CuHg2GaS4 (I-4)

The starting structure is a calculated one from the Alexandria database (agm004786580).

Method
The geometry is from r2SCAN (our DFT code, 500 eV cutoff) under symmetry constraints. Values from PBEsol (our DFT code), the machine-learned potential SevenNet-0 and BEEF-vdW (VASP) follow a separate relaxation.

Computing times, on virtual CPUs of a shared AMD EPYC server
Method | k-points | One run
r2SCAN (our DFT code) | 6×6×6 | 76 s on 1 CPU
r2SCAN (VASP) | 6×6×6 | not given
PBEsol (our DFT code) | 6×6×6 | 44 s on 1 CPU
BEEF-vdW (VASP) | 6×6×6 | not given
r2SCAN+D3(BJ) (our DFT code) | 6×6×6 | 42 s on 1 CPU
HSE06 (our DFT code) | 2×2×2 | 27 s on 1 CPU
SevenNet-0 | n/a | under 1 s on 1 CPU
One run is the wall time to compute the 8-atom cell from scratch, at fixed geometry with those k-points, plus any analysis of its bands, orbitals and charges, which differs between methods. Semilocal runs correct the energies, forces and stresses of HSE06 (our DFT code) for a coarse k-mesh, and a single run's time leaves them out.

The formation energy's elemental references include the S8 molecule. BEEF-vdW is a GGA with nonlocal correlation for dispersion forces, fitted with surface chemistry in mind.

Structure
The crystal is tetragonal (I-4). Its primitive cell in fractional coordinates:
a, b, c = 6.79, 6.79, 6.79 Å; α, β, γ = 130.71°, 130.71°, 72.27°
S 0.6683 0.1264 0.0431
S 0.8736 0.9167 0.5419
S 0.0833 0.6252 0.9569
S 0.3748 0.3317 0.4581
Cu 0 0 0
Ga 0.75 0.25 0.5
Hg 0.5 0.5 0
Hg 0.25 0.75 0.5

Ga has 4 S at 2.30 Å; Cu has 4 S at 2.29 Å; Hg has 4 S at 2.57 to 2.58 Å.

Properties
Property | r2SCAN | PBEsol | SevenNet-0 | BEEF-vdW
Formation energy (eV/atom) | −0.479 | −0.409 | −0.357 | −0.351
Bulk modulus (GPa) | n/a | 72 | 58 | 55
Shear modulus (GPa) | n/a | 24 | 18 | 21

Stability
At 0 K, PBEsol finds no imaginary vibration at the zone centre.